Relaxed structures: CoPt2Ni

In CoPt2Ni, every Pt atom was replaced by Mn or Pd. Each began in the structure of CoPt2Ni, and the atoms and the lattice relaxed within its symmetry.

CoPt2Ni (P4/mmm), spin-polarized, relaxed in PBEsol (our DFT code):
{"group": "P4/mmm", "cell": {"a": 3.79, "c": 3.597}, "sites": [["Co", "1a", 0, 0, 0], ["Ni", "1c", 0.5, 0.5, 0], ["Pt", "2e", 0, 0.5, 0.5]]}

CoPt2Ni (P4/mmm), spin-polarized, relaxed in LDA (VASP):
{"group": "P4/mmm", "cell": {"a": 3.763, "c": 3.566}, "sites": [["Co", "1a", 0, 0, 0], ["Ni", "1c", 0.5, 0.5, 0], ["Pt", "2e", 0, 0.5, 0.5]]}

CoPt2Ni (P4/mmm), spin-polarized, relaxed in HISS (our DFT code) (doubtful):
{"group": "P4/mmm", "cell": {"a": 3.936, "c": 3.545}, "sites": [["Co", "1a", 0, 0, 0], ["Ni", "1c", 0.5, 0.5, 0], ["Pt", "2e", 0, 0.5, 0.5]]}

CoMn2Ni (P4/mmm), spin-polarized, not the ground state, relaxed in PBEsol (our DFT code):
{"group": "P4/mmm", "cell": {"a": 3.421, "c": 3.511}, "sites": [["Co", "1a", 0, 0, 0], ["Mn", "2e", 0, 0.5, 0.5], ["Ni", "1c", 0.5, 0.5, 0]]}

CoMn2Ni (P4/mmm), spin-polarized, not the ground state, relaxed in LDA (VASP) (doubtful):
{"group": "P4/mmm", "cell": {"a": 3.345, "c": 3.531}, "sites": [["Co", "1a", 0, 0, 0], ["Mn", "2e", 0, 0.5, 0.5], ["Ni", "1c", 0.5, 0.5, 0]]}

CoPd2Ni (P4/mmm), spin-polarized, relaxed in PBEsol (our DFT code):
{"group": "P4/mmm", "cell": {"a": 3.759, "c": 3.585}, "sites": [["Co", "1a", 0, 0, 0], ["Ni", "1c", 0.5, 0.5, 0], ["Pd", "2e", 0, 0.5, 0.5]]}

CoPd2Ni (P4/mmm), spin-polarized, relaxed in LDA (VASP):
{"group": "P4/mmm", "cell": {"a": 3.72, "c": 3.553}, "sites": [["Co", "1a", 0, 0, 0], ["Ni", "1c", 0.5, 0.5, 0], ["Pd", "2e", 0, 0.5, 0.5]]}

CoPd2Ni (P4/mmm), spin-polarized, relaxed in r2SCAN (our DFT code) (doubtful: it relaxed to a cell whose proportions differ from the given one's by over 8%):
{"group": "P4/mmm", "cell": {"a": 3.938, "c": 3.393}, "sites": [["Co", "1a", 0, 0, 0], ["Ni", "1c", 0.5, 0.5, 0], ["Pd", "2e", 0, 0.5, 0.5]]}

CoPd2Ni (P4/mmm), spin-polarized, relaxed in HISS (our DFT code) (doubtful: it relaxed to a cell whose proportions differ from the given one's by over 8%):
{"group": "P4/mmm", "cell": {"a": 4.109, "c": 3.279}, "sites": [["Co", "1a", 0, 0, 0], ["Ni", "1c", 0.5, 0.5, 0], ["Pd", "2e", 0, 0.5, 0.5]]}

CoPd2Ni (P4/mmm), spin-polarized, relaxed in HSE06 (our DFT code) (doubtful: it relaxed to a cell whose proportions differ from the given one's by over 8%):
{"group": "P4/mmm", "cell": {"a": 4.031, "c": 3.378}, "sites": [["Co", "1a", 0, 0, 0], ["Ni", "1c", 0.5, 0.5, 0], ["Pd", "2e", 0, 0.5, 0.5]]}

CoMn2Ni (P4/mmm), held on the lattice of CoPt2Ni, spin-polarized, relaxed in PBEsol (our DFT code):
{"group": "P4/mmm", "cell": {"a": 3.79, "c": 3.597}, "sites": [["Co", "1a", 0, 0, 0], ["Mn", "2e", 0, 0.5, 0.5], ["Ni", "1c", 0.5, 0.5, 0]]}

CoMn2Ni (P4/mmm), held on the lattice of CoPt2Ni, spin-polarized, relaxed in LDA (VASP) (doubtful):
{"group": "P4/mmm", "cell": {"a": 3.763, "c": 3.566}, "sites": [["Co", "1a", 0, 0, 0], ["Mn", "2e", 0, 0.5, 0.5], ["Ni", "1c", 0.5, 0.5, 0]]}

CoMn2Ni (P4/mmm), held on the lattice of CoPt2Ni, spin-polarized, relaxed in r2SCAN (our DFT code):
{"group": "P4/mmm", "cell": {"a": 3.831, "c": 3.627}, "sites": [["Co", "1a", 0, 0, 0], ["Mn", "2e", 0, 0.5, 0.5], ["Ni", "1c", 0.5, 0.5, 0]]}

CoMn2Ni (P4/mmm), held on the lattice of CoPt2Ni, spin-polarized, relaxed in MS0 (VASP) (doubtful: a control may not isolate what it is meant to, or may not be quite as described):
{"group": "P4/mmm", "cell": {"a": 3.776, "c": 3.647}, "sites": [["Co", "1a", 0, 0, 0], ["Mn", "2e", 0, 0.5, 0.5], ["Ni", "1c", 0.5, 0.5, 0]]}

CoMn2Ni (P4/mmm), held on the lattice of CoPt2Ni, spin-polarized, relaxed in HISS (our DFT code) (doubtful):
{"group": "P4/mmm", "cell": {"a": 3.969, "c": 3.527}, "sites": [["Co", "1a", 0, 0, 0], ["Mn", "2e", 0, 0.5, 0.5], ["Ni", "1c", 0.5, 0.5, 0]]}

CoMn2Ni (P4/mmm), held on the lattice of CoPt2Ni, spin-polarized, relaxed in HSE06 (our DFT code):
{"group": "P4/mmm", "cell": {"a": 3.929, "c": 3.559}, "sites": [["Co", "1a", 0, 0, 0], ["Mn", "2e", 0, 0.5, 0.5], ["Ni", "1c", 0.5, 0.5, 0]]}
